Relaxed structures: Sn6SiO8

Biaxial strain was applied to Sn6SiO8 in the (0001) plane. Positive strain is tensile. The atoms and the rest of the lattice relaxed, so that the only stress is the imposed one.

Sn6SiO8 (P63mc), unstable to distortion according to a learned potential, relaxed in PBEsol (VASP):
{"group": "P6_3mc", "cell": {"a": 7.263, "c": 11.787}, "sites": [["O", "2b", "1/3", "2/3", 0.1183], ["O", "2b", "1/3", "2/3", 0.7356], ["O", "6c", 0.0855, 0.5427, 0.548], ["O", "6c", 0.19, 0.3799, 0.9183], ["Si", "2b", "1/3", "2/3", 0.5954], ["Sn", "6c", 0.008, 0.504, 0.8501], ["Sn", "6c", 0.1703, 0.3406, 0.0947]]}

Sn6SiO8 (P63mc), -0.8% biaxial strain in the (0001) plane, relaxed in PBEsol (VASP):
{"group": "P6_3mc", "cell": {"a": 7.204, "c": 11.839}, "sites": [["O", "2b", "1/3", "2/3", 0.1189], ["O", "2b", "1/3", "2/3", 0.7358], ["O", "6c", 0.0844, 0.5422, 0.5484], ["O", "6c", 0.189, 0.3779, 0.9182], ["Si", "2b", "1/3", "2/3", 0.5962], ["Sn", "6c", 0.0058, 0.5029, 0.8501], ["Sn", "6c", 0.1692, 0.3384, 0.094]]}

Sn6SiO8 (P63mc), -1.6% biaxial strain in the (0001) plane, relaxed in PBEsol (VASP):
{"group": "P6_3mc", "cell": {"a": 7.146, "c": 11.887}, "sites": [["O", "2b", "1/3", "2/3", 0.1196], ["O", "2b", "1/3", "2/3", 0.7358], ["O", "6c", 0.0834, 0.5417, 0.5485], ["O", "6c", 0.188, 0.3759, 0.9182], ["Si", "2b", "1/3", "2/3", 0.5968], ["Sn", "6c", 0.0037, 0.5018, 0.8501], ["Sn", "6c", 0.1681, 0.3362, 0.0934]]}

Sn6SiO8 (P63mc), -2.4% biaxial strain in the (0001) plane, relaxed in PBEsol (VASP):
{"group": "P6_3mc", "cell": {"a": 7.088, "c": 11.935}, "sites": [["O", "2b", "1/3", "2/3", 0.1206], ["O", "2b", "1/3", "2/3", 0.7356], ["O", "6c", 0.0825, 0.5412, 0.5484], ["O", "6c", 0.1869, 0.3739, 0.9182], ["Si", "2b", "1/3", "2/3", 0.5973], ["Sn", "6c", 0.0015, 0.5008, 0.8501], ["Sn", "6c", 0.167, 0.3341, 0.0929]]}

Sn6SiO8 (P63mc), -2.4% biaxial strain in the (0001) plane, other dimensions held, relaxed in PBEsol (VASP):
{"group": "P6_3mc", "cell": {"a": 7.088, "c": 11.786}, "sites": [["O", "2b", "1/3", "2/3", 0.12], ["O", "2b", "1/3", "2/3", 0.7365], ["O", "6c", 0.0823, 0.5412, 0.5481], ["O", "6c", 0.1861, 0.3723, 0.9178], ["Si", "2b", "1/3", "2/3", 0.5969], ["Sn", "6c", 0.0015, 0.5007, 0.8495], ["Sn", "6c", 0.1668, 0.3337, 0.0945]]}
